Magnetic moments of Ni10In2Al3 (Pnnm)

The starting structure is that of Au2Al (Pnnm), with Au replaced by Ni, and the Al on one of its sites replaced by In.

VASP relaxed the atoms and the lattice in PBE, with PBE PAW potentials (Al, Ni_pv, In_d), a 520 eV cutoff, Gaussian smearing of 0.1 eV and 3×2×10 k-points along the computed cell's own vectors. The spins are collinear and spin–orbit coupling is left out, so no moment has an orbital part. An atom's moment is the part within a sphere round it, so the atoms' moments needn't add up to the cell's.

Computing times, on virtual CPUs of a shared Intel Xeon server
Method | k-points | Work | Runs | Total CPU time
PBE (VASP) | 3×2×10 | 1 cell of 30 atoms, relaxed | 3 | 8.1 h
A total includes any relaxation, mostly from another method's geometry, and further runs for band edges, spin states, other properties or references, whose cells and meshes can differ.

The PBE formation energy is against the pure elements, each relaxed by the same method, and has no fitted corrections. In a test on known compounds, such values lay typically 0.05 eV per atom from measured enthalpies, and over 0.18 in one case of ten. It doesn't show whether the crystal is stable against other compounds.

Net spin moment of the 30-atom cell: PBE gives 0.00 μB
Formation energy: PBE gives −0.258 eV/atom
Volume: PBE gives 12.54 Å³ per atom

In PBE the state given has no atom with a moment of 0.1 μB or more, and no gap or one of under 0.1 eV. Its spins started with sizes of 1.5 μB on Ni. The crystal was relaxed from a start with parallel spins. No antiparallel start was tried, and one might keep its moments. The relaxation kept the symmetry of the atoms and their starting spins. Any distortions of under 0.02 Å were then averaged out.

The crystal is orthorhombic (Pnnm). Its 30-atom cell in fractional coordinates:
a, b, c = 8.712, 15.615, 2.765 Å; α, β, γ = 90°, 90°, 90°
Al 0 0 0
Al 0.5 0.5 0.5
Al 0.9678 0.2058 0
Al 0.0322 0.7942 0
Al 0.4678 0.2942 0.5
Al 0.5322 0.7058 0.5
Ni 0.3005 0.0206 0
Ni 0.6995 0.9794 0
Ni 0.8005 0.4794 0.5
Ni 0.1995 0.5206 0.5
Ni 0.3323 0.1864 0
Ni 0.6677 0.8136 0
Ni 0.8323 0.3136 0.5
Ni 0.1677 0.6864 0.5
Ni 0.3338 0.4027 0
Ni 0.6662 0.5973 0
Ni 0.8338 0.0973 0.5
Ni 0.1662 0.9027 0.5
Ni 0.3683 0.6126 0
Ni 0.6317 0.3874 0
Ni 0.8683 0.8874 0.5
Ni 0.1317 0.1126 0.5
Ni 0.3299 0.7795 0
Ni 0.6701 0.2205 0
Ni 0.8299 0.7205 0.5
Ni 0.1701 0.2795 0.5
In 0.0327 0.404 0
In 0.9673 0.596 0
In 0.5327 0.096 0.5
In 0.4673 0.904 0.5

Spin moments in μB, in the same order of atoms:
PBE: 0.00 0.00 0.00 0.00 0.00 0.00 0.00 0.00 0.00 0.00 0.00 0.00 0.00 0.00 0.00 0.00 0.00 0.00 0.00 0.00 0.00 0.00 0.00 0.00 0.00 0.00 0.00 0.00 0.00 0.00